Relaxed structures: ZrMnIr

In ZrMnIr, one Mn atom in 12 was replaced by Ti or Re. All runs used one cell of 36 atoms, in which the atoms and the lattice relaxed.

ZrMnIr (C2/m), spin-polarized, relaxed in PBEsol:
{"group": "C2/m", "cell": {"a": 8.674, "b": 5.301, "c": 4.863, "beta": 124.08}, "sites": [["Ir", "4e", 0.25, 0.25, 0], ["Mn", "2b", 0, 0.5, 0], ["Mn", "2d", 0, 0.5, 0.5], ["Zr", "4i", 0.1281, 0, 0.3781]]}

Ti substituting for Mn in ZrMnIr (C2/m), 1 in 12, spin-polarized, relaxed in PBEsol:
{"group": "C2/m", "cell": {"a": 8.674, "b": 15.962, "c": 8.712, "beta": 111.76}, "sites": [["Ir", "4e", 0.25, 0.25, 0], ["Ir", "4f", 0.25, 0.25, 0.5], ["Ir", "8j", 0.2481, 0.084, 0.9996], ["Ir", "8j", 0.2498, 0.0833, 0.4994], ["Mn", "2c", 0, 0, 0.5], ["Mn", "4g", 0, 0.1665, 0], ["Mn", "4h", 0, 0.3334, 0.5], ["Mn", "4i", 0.2414, 0, 0.744], ["Mn", "8j", 0.2497, 0.3327, 0.7499], ["Ti", "2b", 0, 0.5, 0], ["Zr", "4i", 0.0608, 0.5, 0.685], ["Zr", "4i", 0.0622, 0, 0.1891], ["Zr", "8j", 0.0606, 0.1658, 0.6882], ["Zr", "8j", 0.0612, 0.3309, 0.191]]}

Re substituting for Mn in ZrMnIr (C2/m), 1 in 12, spin-polarized, relaxed in PBEsol:
{"group": "C2/m", "cell": {"a": 8.727, "b": 15.914, "c": 8.679, "beta": 111.79}, "sites": [["Ir", "4e", 0.25, 0.25, 0], ["Ir", "4f", 0.25, 0.25, 0.5], ["Ir", "8j", 0.2429, 0.4162, 0.998], ["Ir", "8j", 0.249, 0.4167, 0.4982], ["Mn", "2d", 0, 0.5, 0.5], ["Mn", "4g", 0, 0.3306, 0], ["Mn", "4h", 0, 0.1664, 0.5], ["Mn", "4i", 0.247, 0.5, 0.7476], ["Mn", "8j", 0.2493, 0.1672, 0.7497], ["Re", "2a", 0, 0, 0], ["Zr", "4i", 0.0571, 0, 0.6875], ["Zr", "4i", 0.064, 0.5, 0.1888], ["Zr", "8j", 0.0609, 0.167, 0.1897], ["Zr", "8j", 0.0611, 0.3334, 0.6887]]}
